Relaxed structures: CsPbBr3

Biaxial strain was applied to CsPbBr3 in the (111) plane. Positive strain is tensile. The atoms and the rest of the lattice relaxed, so that the only stress is the imposed one.

CsPbBr3 (Pm-3m), -2% biaxial strain in the (111) plane, relaxed in PBE (GPAW):
{"group": "R-3m", "cell": {"a": 8.324, "c": 10.679}, "sites": [["Br", "9e", 0, 0.5, 0], ["Cs", "3a", 0, 0, 0], ["Pb", "3b", 0, 0, 0.5]]}

CsPbBr3 (Pm-3m), -1% biaxial strain in the (111) plane, relaxed in PBE (GPAW):
{"group": "R-3m", "cell": {"a": 8.409, "c": 10.539}, "sites": [["Br", "9e", 0, 0.5, 0], ["Cs", "3a", 0, 0, 0], ["Pb", "3b", 0, 0, 0.5]]}

CsPbBr3 (Pm-3m), +1% biaxial strain in the (111) plane, relaxed in PBE (GPAW):
{"group": "R-3m", "cell": {"a": 8.578, "c": 10.269}, "sites": [["Br", "9e", 0, 0.5, 0], ["Cs", "3a", 0, 0, 0], ["Pb", "3b", 0, 0, 0.5]]}

CsPbBr3 (Pm-3m), +2% biaxial strain in the (111) plane, relaxed in PBE (GPAW):
{"group": "R-3m", "cell": {"a": 8.663, "c": 10.14}, "sites": [["Br", "9e", 0, 0.5, 0], ["Cs", "3a", 0, 0, 0], ["Pb", "3b", 0, 0, 0.5]]}

CsPbBr3 (Pm-3m), +2% biaxial strain in the (111) plane, other dimensions held, relaxed in PBE (GPAW):
{"group": "R-3m", "cell": {"a": 8.663, "c": 10.402}, "sites": [["Br", "9e", 0, 0.5, 0], ["Cs", "3a", 0, 0, 0], ["Pb", "3b", 0, 0, 0.5]]}
